Relaxed structures: PbCdF4

Hydrostatic pressure was applied to PbCdF4. The atoms and the lattice relaxed at each pressure.

PbCdF4 (P4/mmm), unstable to distortion according to a learned potential, relaxed in HSE06 (VASP):
{"group": "P4/mmm", "cell": {"a": 3.988, "c": 5.774}, "sites": [["Cd", "1d", 0.5, 0.5, 0.5], ["F", "4i", 0, 0.5, 0.2695], ["Pb", "1a", 0, 0, 0]]}

PbCdF4 (P4/mmm), unstable to distortion according to a learned potential, relaxed in PBEsol (GPAW):
{"group": "P4/mmm", "cell": {"a": 3.941, "c": 5.728}, "sites": [["Cd", "1d", 0.5, 0.5, 0.5], ["F", "4i", 0, 0.5, 0.2704], ["Pb", "1a", 0, 0, 0]]}

PbCdF4 (P4/mmm), unstable to distortion according to a learned potential, relaxed in mBEEF (VASP):
{"group": "P4/mmm", "cell": {"a": 4.009, "c": 5.796}, "sites": [["Cd", "1d", 0.5, 0.5, 0.5], ["F", "4i", 0, 0.5, 0.2689], ["Pb", "1a", 0, 0, 0]]}

PbCdF4 (P4/mmm), at 5 GPa, relaxed in HSE06 (VASP):
{"group": "P4/mmm", "cell": {"a": 3.913, "c": 5.694}, "sites": [["Cd", "1d", 0.5, 0.5, 0.5], ["F", "4i", 0, 0.5, 0.2701], ["Pb", "1a", 0, 0, 0]]}

PbCdF4 (P4/mmm), at 5 GPa, relaxed in PBEsol (GPAW):
{"group": "P4/mmm", "cell": {"a": 3.871, "c": 5.656}, "sites": [["Cd", "1d", 0.5, 0.5, 0.5], ["F", "4i", 0, 0.5, 0.271], ["Pb", "1a", 0, 0, 0]]}

PbCdF4 (P4/mmm), at 5 GPa, relaxed in r2SCAN (VASP):
{"group": "P4/mmm", "cell": {"a": 3.891, "c": 5.689}, "sites": [["Cd", "1d", 0.5, 0.5, 0.5], ["F", "4i", 0, 0.5, 0.2712], ["Pb", "1a", 0, 0, 0]]}

PbCdF4 (P4/mmm), at 5 GPa, relaxed in mBEEF (VASP):
{"group": "P4/mmm", "cell": {"a": 3.931, "c": 5.714}, "sites": [["Cd", "1d", 0.5, 0.5, 0.5], ["F", "4i", 0, 0.5, 0.2696], ["Pb", "1a", 0, 0, 0]]}

PbCdF4 (P4/mmm), at 10 GPa, relaxed in HSE06 (VASP):
{"group": "P4/mmm", "cell": {"a": 3.854, "c": 5.635}, "sites": [["Cd", "1d", 0.5, 0.5, 0.5], ["F", "4i", 0, 0.5, 0.2706], ["Pb", "1a", 0, 0, 0]]}

PbCdF4 (P4/mmm), at 10 GPa, relaxed in PBEsol (GPAW):
{"group": "P4/mmm", "cell": {"a": 3.813, "c": 5.601}, "sites": [["Cd", "1d", 0.5, 0.5, 0.5], ["F", "4i", 0, 0.5, 0.2715], ["Pb", "1a", 0, 0, 0]]}

PbCdF4 (P4/mmm), at 10 GPa, relaxed in r2SCAN (VASP):
{"group": "P4/mmm", "cell": {"a": 3.834, "c": 5.635}, "sites": [["Cd", "1d", 0.5, 0.5, 0.5], ["F", "4i", 0, 0.5, 0.2716], ["Pb", "1a", 0, 0, 0]]}

PbCdF4 (P4/mmm), at 10 GPa, relaxed in mBEEF (VASP):
{"group": "P4/mmm", "cell": {"a": 3.869, "c": 5.65}, "sites": [["Cd", "1d", 0.5, 0.5, 0.5], ["F", "4i", 0, 0.5, 0.2701], ["Pb", "1a", 0, 0, 0]]}

PbCdF4 (P4/mmm), at 15 GPa, relaxed in HSE06 (VASP):
{"group": "P4/mmm", "cell": {"a": 3.802, "c": 5.587}, "sites": [["Cd", "1d", 0.5, 0.5, 0.5], ["F", "4i", 0, 0.5, 0.271], ["Pb", "1a", 0, 0, 0]]}

PbCdF4 (P4/mmm), at 15 GPa, relaxed in PBEsol (GPAW):
{"group": "P4/mmm", "cell": {"a": 3.762, "c": 5.559}, "sites": [["Cd", "1d", 0.5, 0.5, 0.5], ["F", "4i", 0, 0.5, 0.2718], ["Pb", "1a", 0, 0, 0]]}

PbCdF4 (P4/mmm), at 15 GPa, relaxed in r2SCAN (VASP):
{"group": "P4/mmm", "cell": {"a": 3.785, "c": 5.592}, "sites": [["Cd", "1d", 0.5, 0.5, 0.5], ["F", "4i", 0, 0.5, 0.2719], ["Pb", "1a", 0, 0, 0]]}

PbCdF4 (P4/mmm), at 15 GPa, relaxed in mBEEF (VASP):
{"group": "P4/mmm", "cell": {"a": 3.818, "c": 5.597}, "sites": [["Cd", "1d", 0.5, 0.5, 0.5], ["F", "4i", 0, 0.5, 0.2705], ["Pb", "1a", 0, 0, 0]]}

PbCdF4 (P4/mmm), at 20 GPa, relaxed in HSE06 (VASP):
{"group": "P4/mmm", "cell": {"a": 3.757, "c": 5.549}, "sites": [["Cd", "1d", 0.5, 0.5, 0.5], ["F", "4i", 0, 0.5, 0.2713], ["Pb", "1a", 0, 0, 0]]}

PbCdF4 (P4/mmm), at 20 GPa, relaxed in PBEsol (GPAW):
{"group": "P4/mmm", "cell": {"a": 3.718, "c": 5.525}, "sites": [["Cd", "1d", 0.5, 0.5, 0.5], ["F", "4i", 0, 0.5, 0.2721], ["Pb", "1a", 0, 0, 0]]}

PbCdF4 (P4/mmm), at 20 GPa, relaxed in r2SCAN (VASP):
{"group": "P4/mmm", "cell": {"a": 3.741, "c": 5.558}, "sites": [["Cd", "1d", 0.5, 0.5, 0.5], ["F", "4i", 0, 0.5, 0.2722], ["Pb", "1a", 0, 0, 0]]}

PbCdF4 (P4/mmm), at 20 GPa, relaxed in mBEEF (VASP):
{"group": "P4/mmm", "cell": {"a": 3.772, "c": 5.555}, "sites": [["Cd", "1d", 0.5, 0.5, 0.5], ["F", "4i", 0, 0.5, 0.2708], ["Pb", "1a", 0, 0, 0]]}
